AuSn2Sb2 (Pban)

This crystal was modelled from CuSn4 (Aea2; itself made from AuSn4 by substitution) by replacing Cu by Au, then making a 2 + 2 superlattice of Sn and Sb (010) planes.

PBE: plane-wave DFT, gave the structure
PET-OMAD-S: machine-learned potential, relaxed for itself

Computing times, on virtual CPUs of a shared Intel Xeon (Granite Rapids) server
Method | k-points | One run
PBE | 5×5×3 | 3.2 min on 2 CPUs
PET-OMAD-S | n/a | under 1 s on 1 CPU
One run is the wall time to compute the 20-atom cell from scratch, at fixed geometry with those k-points, plus any analysis of its bands, orbitals and charges, which differs between methods.

A machine-learned potential finds that this structure, once disturbed, distorts and gains at least 11 meV per atom. The density of states is a broadened average over interpolated bands, and can be 20% or more from the value at the Fermi level itself.

The crystal is orthorhombic, Pban (No. 50, origin choice 1), with a = 6.543 Å, b = 6.643 Å, c = 12.288 Å. Its sites are Au 2d (0, 0, 1/2), 2b (0, 1/2, 0); Sb 8m (0.168, 0.160, 0.1373); Sn 8m (0.332, 0.162, 0.3702).

At 0 K, PET-OMAD-S finds it unstable against strain. In PBE it is unstable against its elements.

Property | Method and value
Formation energy (eV/atom) | PBE gives 0.023, PET-OMAD-S gives −0.006
Volume per atom (Å³) | PBE gives 26.71, PET-OMAD-S gives 25.28
Density of states within 0.4 eV of E_F (states/eV per atom) | PBE gives 0.54

It has no band gap in PBE, and the states at the Fermi level are mainly Sb p and Sn p.